Relaxed structures: TaMoS2Se2

One point defect at a time was put into TaMoS2Se2: S vacancy (next to 3 Mo); S vacancy (next to 3 Ta); Ta vacancy. The perfect cell has 24 atoms. Its lattice was held, and the atoms relaxed.

A neutral S vacancy (next to 3 Mo) in TaMoS2Se2 (P3m1), 24-atom cell, relaxed in PBE+D3(BJ) (VASP):
{"group": "P3m1", "cell": {"a": 6.58, "c": 12.346}, "sites": [["Mo", "1b", "1/3", "2/3", 0.7597], ["Mo", "3d", 0.3327, 0.1664, 0.762], ["S", "1b", "1/3", "2/3", 0.1125], ["S", "3d", 0.003, 0.5015, 0.8814], ["S", "3d", 0.3343, 0.1671, 0.1133], ["Se", "1a", 0, 0, 0.6294], ["Se", "1b", "1/3", "2/3", 0.3807], ["Se", "3d", 0.3329, 0.1665, 0.3797], ["Se", "3d", 0.5031, 0.0063, 0.6245], ["Ta", "1a", 0, 0, 0.2375], ["Ta", "3d", 0.0015, 0.5007, 0.2385]]}

A neutral S vacancy (next to 3 Ta) in TaMoS2Se2 (P3m1), 24-atom cell, relaxed in PBE+D3(BJ) (VASP):
{"group": "P3m1", "cell": {"a": 6.58, "c": 12.346}, "sites": [["Mo", "1a", 0, 0, 0.76], ["Mo", "3d", 0.5001, 0.0001, 0.7604], ["S", "1c", "2/3", "1/3", 0.882], ["S", "3d", 0.0044, 0.5022, 0.1156], ["S", "3d", 0.1664, 0.3328, 0.8818], ["Se", "1a", 0, 0, 0.3887], ["Se", "1c", "2/3", "1/3", 0.6237], ["Se", "3d", 0.0048, 0.5024, 0.3772], ["Se", "3d", 0.1669, 0.3338, 0.6238], ["Ta", "1c", "2/3", "1/3", 0.2388], ["Ta", "3d", 0.1574, 0.3147, 0.2387]]}

A neutral Ta vacancy in TaMoS2Se2 (P3m1), 24-atom cell, relaxed in PBE+D3(BJ) (VASP):
{"group": "P3m1", "cell": {"a": 6.58, "c": 12.346}, "sites": [["Mo", "1b", "1/3", "2/3", 0.7629], ["Mo", "3d", 0.3335, 0.1667, 0.7625], ["S", "1a", 0, 0, 0.8832], ["S", "1b", "1/3", "2/3", 0.1112], ["S", "3d", 0.0001, 0.5001, 0.8839], ["S", "3d", 0.3233, 0.1616, 0.1157], ["Se", "1a", 0, 0, 0.6257], ["Se", "1b", "1/3", "2/3", 0.369], ["Se", "3d", 0.0011, 0.5006, 0.6261], ["Se", "3d", 0.351, 0.1755, 0.3838], ["Ta", "3d", 0.5077, 0.0154, 0.2309]]}
